Relaxed structures: GeTe

Sheets with different numbers of (0001) layers were taken from layered GeTe, stacked as in the bulk. Each sheet stands free in vacuum, and its atoms and in-plane lattice relaxed.

GeTe (R-3m), relaxed in r2SCAN+rVV10:
{"group": "R-3m", "cell": {"a": 4.016, "c": 24.435}, "sites": [["Ge", "6c", 0, 0, 0.1293], ["Te", "6c", 0, 0, 0.4022]]}

A sheet of GeTe (R-3m), 1 layer, relaxed in r2SCAN+rVV10:
4
Lattice="4.0018 0 0 -2.0009 3.4657 0 0 0 18.0091" pbc="T T F"
Te 0 2.31 6.602
Ge 0 0 8.082
Ge 2.001 1.155 9.927
Te 0 2.31 11.407

A sheet of GeTe (R-3m), 1 layer, relaxed in rVV10:
4
Lattice="4.0896 0 0 -2.0448 3.5417 0 0 0 18.0091" pbc="T T F"
Te 0 2.361 6.466
Ge 0 0 7.974
Ge 2.045 1.181 10.036
Te 0 2.361 11.544

A sheet of GeTe (R-3m), 2 layers, relaxed in r2SCAN+rVV10:
8
Lattice="4.0086 0 0 -2.0043 3.4715 0 0 0 26.1601" pbc="T T F"
Te 0 2.314 6.6
Ge 0 0 8.076
Ge 2.004 1.157 9.912
Te 0 2.314 11.393
Te 0 0 14.768
Ge 2.004 1.157 16.248
Ge 0 2.314 18.084
Te 0 0 19.56

A sheet of GeTe (R-3m), 2 layers, relaxed in rVV10:
8
Lattice="4.1083 0 0 -2.0542 3.5579 0 0 0 26.1601" pbc="T T F"
Te 0 2.372 6.446
Ge 0 0 7.944
Ge 2.054 1.186 9.99
Te 0 2.372 11.494
Te 0 0 14.667
Ge 2.054 1.186 16.17
Ge 0 2.372 18.216
Te 0 0 19.714

A sheet of GeTe (R-3m), 3 layers, relaxed in r2SCAN+rVV10:
12
Lattice="4.01 0 0 -2.005 3.4728 0 0 0 34.3112" pbc="T T F"
Te 0 2.315 6.579
Ge 0 0 8.055
Ge 2.005 1.158 9.893
Te 0 2.315 11.372
Te 0 0 14.763
Ge 2.005 1.158 16.242
Ge 0 2.315 18.069
Te 0 0 19.548
Te 2.005 1.158 22.939
Ge 0 2.315 24.418
Ge 0 0 26.257
Te 2.005 1.158 27.733

A sheet of GeTe (R-3m), 3 layers, relaxed in rVV10:
12
Lattice="4.1149 0 0 -2.0575 3.5636 0 0 0 34.3112" pbc="T T F"
Te 0 2.376 6.446
Ge 0 0 7.942
Ge 2.057 1.188 9.985
Te 0 2.376 11.486
Te 0 0 14.645
Ge 2.057 1.188 16.143
Ge 0 2.376 18.168
Te 0 0 19.666
Te 2.057 1.188 22.825
Ge 0 2.376 24.326
Ge 0 0 26.37
Te 2.057 1.188 27.865

A sheet of GeTe (R-3m), 4 layers, relaxed in r2SCAN+rVV10:
16
Lattice="4.011 0 0 -2.0055 3.4736 0 0 0 42.4622" pbc="T T F"
Te 0 2.316 6.578
Ge 0 0 8.053
Ge 2.006 1.158 9.89
Te 0 2.316 11.369
Te 0 0 14.756
Ge 2.006 1.158 16.234
Ge 0 2.316 18.062
Te 0 0 19.54
Te 2.006 1.158 22.922
Ge 0 2.316 24.4
Ge 0 0 26.228
Te 2.006 1.158 27.706
Te 0 2.316 31.093
Ge 0 0 32.572
Ge 2.006 1.158 34.409
Te 0 2.316 35.884

A sheet of GeTe (R-3m), 4 layers, relaxed in rVV10:
16
Lattice="4.1183 0 0 -2.0591 3.5665 0 0 0 42.4622" pbc="T T F"
Te 0 2.378 6.451
Ge 0 0 7.945
Ge 2.059 1.189 9.987
Te 0 2.378 11.487
Te 0 0 14.641
Ge 2.059 1.189 16.137
Ge 0 2.378 18.161
Te 0 0 19.658
Te 2.059 1.189 22.805
Ge 0 2.378 24.301
Ge 0 0 26.325
Te 2.059 1.189 27.822
Te 0 2.378 30.975
Ge 0 0 32.475
Ge 2.059 1.189 34.517
Te 0 2.378 36.011
